Zr4PdPt3Si4 (Pm)

This crystal was derived from Zr4RuPt3Si4 (Pm; itself made from ZrPtSi by substitution) by replacing Ru by Pd.

The geometry is from PBE (VASP, 450 eV cutoff) under symmetry constraints. Values from the machine-learned potential SevenNet-l3i5 follow a separate relaxation.

Computing times, on virtual CPUs of a shared server
Method | k-points | One run
PBE (VASP) | 5×8×4 | 2.8 min on 2 CPUs
r2SCAN (VASP) | 5×8×4 | 5 min on 6 CPUs
HSE06 (VASP) | 3×4×2 | 5.3 min on 12 CPUs
SevenNet-l3i5 | n/a | under 1 s on 1 CPU
One run is the wall time to compute the 12-atom cell from scratch, at fixed geometry with those k-points, plus any analysis of its bands, orbitals and charges, which differs between methods.

data_Zr4PdPt3Si4
_symmetry_space_group_name_H-M 'Pm'
_symmetry_Int_Tables_number 6
_cell_length_a 6.648
_cell_length_b 3.923
_cell_length_c 7.619
_cell_angle_alpha 90
_cell_angle_beta 90.1
_cell_angle_gamma 90
loop_
_atom_site_label
_atom_site_fract_x
_atom_site_fract_y
_atom_site_fract_z
Si1 0.7367 0.5 0.1226
Si2 0.2384 0.5 0.3785
Si3 0.7636 0 0.6226
Si4 0.2626 0 0.8771
Zr1 0.0255 0 0.1776
Zr2 0.5248 0 0.3207
Zr3 0.4757 0.5 0.6793
Zr4 0.9739 0.5 0.8221
Pd1 0.8556 0.5 0.4366
Pt1 0.3531 0.5 0.0635
Pt2 0.1451 0 0.5629
Pt3 0.645 0 0.9365

Property | PBE | SevenNet-l3i5
Formation energy (eV/atom) | −1.135 | −1.126
Volume per atom (Å³) | 16.56 | 16.64
Bulk modulus (GPa) | n/a | 174

It has no band gap in PBE.

At 0 K, SevenNet-l3i5 finds no imaginary vibration in a supercell of 48 atoms.